Relaxed structures: NbCd3

In NbCd3, every Nb atom was replaced by Mo, In or Ta. Each began in the structure of NbCd3, and the atoms and the lattice relaxed within its symmetry.

NbCd3 (Pm-3m), relaxed in PBE (VASP):
{"group": "Pm-3m", "cell": {"a": 4.312}, "sites": [["Cd", "3c", 0, 0.5, 0.5], ["Nb", "1a", 0, 0, 0]]}

MoCd3 (Pm-3m), relaxed in PBEsol (Quantum ESPRESSO):
{"group": "Pm-3m", "cell": {"a": 4.167}, "sites": [["Cd", "3c", 0, 0.5, 0.5], ["Mo", "1a", 0, 0, 0]]}

MoCd3 (Pm-3m), relaxed in PBE (VASP):
{"group": "Pm-3m", "cell": {"a": 4.249}, "sites": [["Cd", "3c", 0, 0.5, 0.5], ["Mo", "1a", 0, 0, 0]]}

MoCd3 (Pm-3m), relaxed in r2SCAN (VASP):
{"group": "Pm-3m", "cell": {"a": 4.216}, "sites": [["Cd", "3c", 0, 0.5, 0.5], ["Mo", "1a", 0, 0, 0]]}

InCd3 (Pm-3m), unstable to distortion according to a learned potential, relaxed in PBEsol (Quantum ESPRESSO):
{"group": "Pm-3m", "cell": {"a": 4.431}, "sites": [["Cd", "3c", 0, 0.5, 0.5], ["In", "1a", 0, 0, 0]]}

TaCd3 (Pm-3m), relaxed in PBEsol (Quantum ESPRESSO):
{"group": "Pm-3m", "cell": {"a": 4.218}, "sites": [["Cd", "3c", 0, 0.5, 0.5], ["Ta", "1a", 0, 0, 0]]}

InCd3 (Pm-3m), held on the lattice of NbCd3, relaxed in PBEsol (Quantum ESPRESSO):
{"group": "Pm-3m", "cell": {"a": 4.226}, "sites": [["Cd", "3c", 0, 0.5, 0.5], ["In", "1a", 0, 0, 0]]}

InCd3 (Pm-3m), held on the lattice of NbCd3, relaxed in PBE (VASP):
{"group": "Pm-3m", "cell": {"a": 4.312}, "sites": [["Cd", "3c", 0, 0.5, 0.5], ["In", "1a", 0, 0, 0]]}

InCd3 (Pm-3m), held on the lattice of NbCd3, relaxed in r2SCAN (VASP):
{"group": "Pm-3m", "cell": {"a": 4.279}, "sites": [["Cd", "3c", 0, 0.5, 0.5], ["In", "1a", 0, 0, 0]]}
